Relaxed structures: TiCu

Films of TiCu with (11-20) faces were cut to different thicknesses. Each has the bulk's composition, and bare surfaces. The in-plane lattice was held at the bulk's, and all atoms relaxed.

The (11-20) surface of TiCu (P-6m2), 4.0 Å film, relaxed in PBEsol (GPAW):
6
Lattice="4.5266 0 0 0 4.5987 0 0 0 15.6489" pbc="T T F"
Ti 0 2.465 6.515
Cu 2.263 0.596 6.584
Ti 0 0.173 7.824
Cu 2.263 2.902 7.824
Cu 2.263 0.596 9.065
Ti 0 2.465 9.134

The (11-20) surface of TiCu (P-6m2), 5.3 Å film, relaxed in PBEsol (GPAW):
8
Lattice="4.5266 0 0 0 4.5987 0 0 0 16.9733" pbc="T T F"
Ti 0 2.283 6.426
Cu 2.263 0.82 6.859
Cu 2.263 3.088 7.599
Ti 0 4.54 7.979
Ti 0 2.24 8.995
Cu 2.263 0.788 9.375
Cu 2.263 3.119 10.114
Ti 0 4.582 10.547

The (11-20) surface of TiCu (P-6m2), 6.6 Å film, relaxed in PBEsol (GPAW):
10
Lattice="4.5266 0 0 0 4.5987 0 0 0 18.2978" pbc="T T F"
Ti 0 2.47 6.479
Cu 2.263 0.692 6.642
Ti 0 0.046 7.761
Cu 2.263 2.98 7.778
Cu 2.263 0.678 9.149
Ti 0 2.273 9.149
Ti 0 0.046 10.536
Cu 2.263 2.98 10.52
Cu 2.263 0.692 11.656
Ti 0 2.47 11.819

The (11-20) surface of TiCu (P-6m2), 7.9 Å film, relaxed in PBEsol (GPAW):
12
Lattice="4.5266 0 0 0 4.5987 0 0 0 19.6222" pbc="T T F"
Ti 0 2.311 6.397
Cu 2.263 0.899 6.932
Cu 2.263 3.155 7.692
Ti 0 4.536 7.92
Ti 0 2.189 8.932
Cu 2.263 0.707 9.378
Cu 2.263 3.006 10.244
Ti 0 4.488 10.69
Ti 0 2.237 11.702
Cu 2.263 0.855 11.93
Cu 2.263 3.199 12.69
Ti 0 0.012 13.225
